Computed properties of Ag2HgPbS2Te2 (Aem2)

Ag2HgPbS2Te2 was modelled from Ag2HgGeS2Te2 (Fmm2) by rearranging the Ag and Hg atoms into a pattern of space group Aem2, then replacing Ge by Pb.

How was it computed?
We optimised the atoms and lattice with plane-wave r2SCAN in VASP, keeping the symmetry. We then ran mBJ (VASP) on the result. For comparison we relaxed it with PBEsol (VASP).

Computing times, on virtual CPUs of a shared Intel Xeon server
Method | k-points | One run
r2SCAN (VASP) | 4×4×3 | 5.1 min on 4 CPUs
PBEsol (VASP) | 4×4×3 | 4.4 min on 2 CPUs
mBJ (VASP) | 4×4×3 | 9.5 min on 2 CPUs
MS0 (VASP) | 4×4×3 | 3 min on 6 CPUs
One run is the wall time to compute the 16-atom cell from scratch, at fixed geometry with those k-points, plus any analysis of its bands, orbitals and charges, which differs between methods.

The formation energy's elemental references include the S8 molecule. Optical values are for the mean permittivity over polarisations, from direct transitions, broadened by 0.1 eV or more, and lack excitons, local fields and phonons. They have a k-mesh of their own (6×6×4), which can leave them a few per cent off. In tests on known crystals, the index and extinction at 193 nm were typically 0.1 off, and at times 0.6.

What does the calculation predict?
Property | Method and value
Formation energy (eV/atom) | r2SCAN gives −0.143, PBEsol gives −0.064
Volume per atom (Å³) | r2SCAN gives 29.80, PBEsol gives 28.80
Reflectance at 589 nm (%) | r2SCAN gives 27.6, mBJ gives 24.7, PBEsol gives 30.8
Refractive index at 589 nm | r2SCAN gives 2.65, mBJ gives 2.54, PBEsol gives 2.87
Extinction coefficient at 193 nm | r2SCAN gives 1.74, mBJ gives 1.67, PBEsol gives 1.88

It has no band gap in r2SCAN.

What is known of its stability?
At 0 K, the machine-learned potential PET-OMat-S finds no imaginary vibration at the zone centre.

Where are the atoms?
data_Ag2HgPbS2Te2
_symmetry_space_group_name_H-M 'Aem2'
_symmetry_Int_Tables_number 39
_cell_length_a 8.705
_cell_length_b 8.901
_cell_length_c 12.307
_cell_angle_alpha 90
_cell_angle_beta 90
_cell_angle_gamma 90
loop_
_atom_site_label
_atom_site_fract_x
_atom_site_fract_y
_atom_site_fract_z
S1 0.018 0.25 0.3563
S2 0.5086 0.25 0.3502
Pb1 0.2616 0.25 0.4753
Ag1 0 0 0.2682
Hg1 0.5 0 0.2283
Te1 0.2304 0.0152 0.108
Ag2 0.2415 0.25 0.9561